Relaxed structures: In2GaTe3

In In2GaTe3, one Ga atom in 4 was replaced by Si, Ge or Sn. All runs used one cell of 24 atoms, in which the atoms and the lattice relaxed.

In2GaTe3 (P-3m1), relaxed in PBE (VASP):
{"group": "P-3m1", "cell": {"a": 4.382, "c": 10.663}, "sites": [["Ga", "1a", 0, 0, 0], ["In", "2d", "1/3", "2/3", 0.6737], ["Te", "1b", 0, 0, 0.5], ["Te", "2d", "1/3", "2/3", 0.161]]}

In2GaTe3 (P-3m1), relaxed in rSCAN (GPAW):
{"group": "P-3m1", "cell": {"a": 4.33, "c": 10.568}, "sites": [["Ga", "1a", 0, 0, 0], ["In", "2d", "1/3", "2/3", 0.674], ["Te", "1b", 0, 0, 0.5], ["Te", "2d", "1/3", "2/3", 0.1616]]}

Si substituting for Ga in In2GaTe3 (P-3m1), 1 in 4, relaxed in PBE (VASP):
{"group": "P-3m1", "cell": {"a": 8.756, "c": 10.59}, "sites": [["Ga", "3e", 0, 0.5, 0], ["In", "2d", "1/3", "2/3", 0.6782], ["In", "6i", 0.1672, 0.3344, 0.3264], ["Si", "1a", 0, 0, 0], ["Te", "1b", 0, 0, 0.5], ["Te", "2d", "1/3", "2/3", 0.1593], ["Te", "3f", 0, 0.5, 0.5], ["Te", "6i", 0.1613, 0.3226, 0.8462]]}

Ge substituting for Ga in In2GaTe3 (P-3m1), 1 in 4, relaxed in PBE (VASP):
{"group": "P-3m1", "cell": {"a": 8.759, "c": 10.663}, "sites": [["Ga", "3e", 0, 0.5, 0], ["Ge", "1a", 0, 0, 0], ["In", "2d", "1/3", "2/3", 0.6729], ["In", "6i", 0.1669, 0.3339, 0.326], ["Te", "1b", 0, 0, 0.5], ["Te", "2d", "1/3", "2/3", 0.1593], ["Te", "3f", 0, 0.5, 0.5], ["Te", "6i", 0.1651, 0.3302, 0.842]]}

Sn substituting for Ga in In2GaTe3 (P-3m1), 1 in 4, relaxed in PBE (VASP) (doubtful):
{"group": "P-3m1", "cell": {"a": 8.803, "c": 10.762}, "sites": [["Ga", "3e", 0, 0.5, 0], ["In", "2d", "1/3", "2/3", 0.6655], ["In", "6i", 0.1671, 0.3343, 0.3266], ["Sn", "1a", 0, 0, 0], ["Te", "1b", 0, 0, 0.5], ["Te", "2d", "1/3", "2/3", 0.1617], ["Te", "3f", 0, 0.5, 0.5], ["Te", "6i", 0.1693, 0.3385, 0.8347]]}

Sn substituting for Ga in In2GaTe3 (P-3m1), 1 in 4, relaxed in rSCAN (GPAW):
{"group": "P-3m1", "cell": {"a": 8.72, "c": 10.652}, "sites": [["Ga", "3e", 0, 0.5, 0], ["In", "2d", "1/3", "2/3", 0.6661], ["In", "6i", 0.1672, 0.3345, 0.3266], ["Sn", "1a", 0, 0, 0], ["Te", "1b", 0, 0, 0.5], ["Te", "2d", "1/3", "2/3", 0.1627], ["Te", "3f", 0, 0.5, 0.5], ["Te", "6i", 0.1692, 0.3384, 0.8336]]}
